Computed properties of TaGaF5 (Immm)

The starting structure is that of VAlF5 (Immm), with Al replaced by Ga and V replaced by Ta.

Structure relaxed by PBE+D3(BJ) in our DFT code.

Computing times, on virtual CPUs of a shared Intel Xeon (Granite Rapids) server
Method | k-points | One run
PBE+D3(BJ) (our DFT code) | 11×11×11 | 4.2 min on 1 CPU
r2SCAN (our DFT code) | 11×11×11 | 2.6 min on 2 CPUs
One run is the wall time to compute the 7-atom cell from scratch, at fixed geometry with those k-points, plus any analysis of its bands, orbitals and charges, which differs between methods.

A machine-learned potential finds that this structure, once disturbed, distorts and gains at least 225 meV per atom. The density of states is a broadened average over interpolated bands, and can be 20% or more from the value at the Fermi level itself.

The crystal is orthorhombic (Immm). Its primitive cell in extended XYZ format, in Å:
7
Lattice="-1.8977 3.9833 4.7535 1.8977 -3.9833 4.7535 1.8977 3.9833 -4.7535" pbc="T T T"
F 0 2.856 4.753
F 1.898 1.127 0
F 0 0 1.888
F 0 0 7.619
F 0 3.983 0
Ga 0 0 4.753
Ta 0 0 0

At 0 K, PBE+D3(BJ) finds a vibration that is very soft or unstable.

Method | Formation energy (eV/atom) | Volume per atom (Å³) | Density of states at E_F (states/eV per atom)
PBE+D3(BJ) | −2.178 | 20.53 | 0.67

It has no band gap in PBE+D3(BJ), and the states at the Fermi level are mainly Ta d. Local-orbital LDA in the program SIESTA disagrees on the volume per atom, giving 16.81 Å³.